Relaxed structures: CoPt3

In CoPt3, every Pt atom was replaced by Ni, Zn or Pd. Each began in the structure of CoPt3, and the atoms and the lattice relaxed within its symmetry.

CoPt3 (I4/mmm), spin-polarized, relaxed in optB86b-vdW (VASP):
{"group": "I4/mmm", "cell": {"a": 3.85, "c": 7.766}, "sites": [["Co", "2a", 0, 0, 0], ["Pt", "2b", 0, 0, 0.5], ["Pt", "4d", 0, 0.5, 0.25]]}

CoPt3 (I4/mmm), spin-polarized, relaxed in HSE06 (our DFT code):
{"group": "I4/mmm", "cell": {"a": 3.9, "c": 7.732}, "sites": [["Co", "2a", 0, 0, 0], ["Pt", "2b", 0, 0, 0.5], ["Pt", "4d", 0, 0.5, 0.25]]}

CoNi3 (I4/mmm), spin-polarized, relaxed in r2SCAN (our DFT code):
{"group": "I4/mmm", "cell": {"a": 3.469, "c": 7.013}, "sites": [["Co", "2a", 0, 0, 0], ["Ni", "2b", 0, 0, 0.5], ["Ni", "4d", 0, 0.5, 0.25]]}

CoNi3 (I4/mmm), spin-polarized, relaxed in optB86b-vdW (VASP):
{"group": "I4/mmm", "cell": {"a": 3.473, "c": 7.023}, "sites": [["Co", "2a", 0, 0, 0], ["Ni", "2b", 0, 0, 0.5], ["Ni", "4d", 0, 0.5, 0.25]]}

CoZn3 (I4/mmm), relaxed in optB86b-vdW (VASP):
{"group": "I4/mmm", "cell": {"a": 3.602, "c": 7.818}, "sites": [["Co", "2a", 0, 0, 0], ["Zn", "2b", 0, 0, 0.5], ["Zn", "4d", 0, 0.5, 0.25]]}

CoPd3 (I4/mmm), spin-polarized, relaxed in optB86b-vdW (VASP):
{"group": "I4/mmm", "cell": {"a": 3.816, "c": 7.694}, "sites": [["Co", "2a", 0, 0, 0], ["Pd", "2b", 0, 0, 0.5], ["Pd", "4d", 0, 0.5, 0.25]]}

CoZn3 (I4/mmm), held on the lattice of CoPt3, spin-polarized, relaxed in r2SCAN (our DFT code):
{"group": "I4/mmm", "cell": {"a": 3.863, "c": 7.752}, "sites": [["Co", "2a", 0, 0, 0], ["Zn", "2b", 0, 0, 0.5], ["Zn", "4d", 0, 0.5, 0.25]]}

CoZn3 (I4/mmm), held on the lattice of CoPt3, spin-polarized, relaxed in PBEsol (our DFT code):
{"group": "I4/mmm", "cell": {"a": 3.823, "c": 7.701}, "sites": [["Co", "2a", 0, 0, 0], ["Zn", "2b", 0, 0, 0.5], ["Zn", "4d", 0, 0.5, 0.25]]}

CoZn3 (I4/mmm), held on the lattice of CoPt3, spin-polarized, relaxed in optB86b-vdW (VASP):
{"group": "I4/mmm", "cell": {"a": 3.85, "c": 7.765}, "sites": [["Co", "2a", 0, 0, 0], ["Zn", "2b", 0, 0, 0.5], ["Zn", "4d", 0, 0.5, 0.25]]}

CoZn3 (I4/mmm), held on the lattice of CoPt3, spin-polarized, relaxed in HSE06 (our DFT code):
{"group": "I4/mmm", "cell": {"a": 3.899, "c": 7.734}, "sites": [["Co", "2a", 0, 0, 0], ["Zn", "2b", 0, 0, 0.5], ["Zn", "4d", 0, 0.5, 0.25]]}
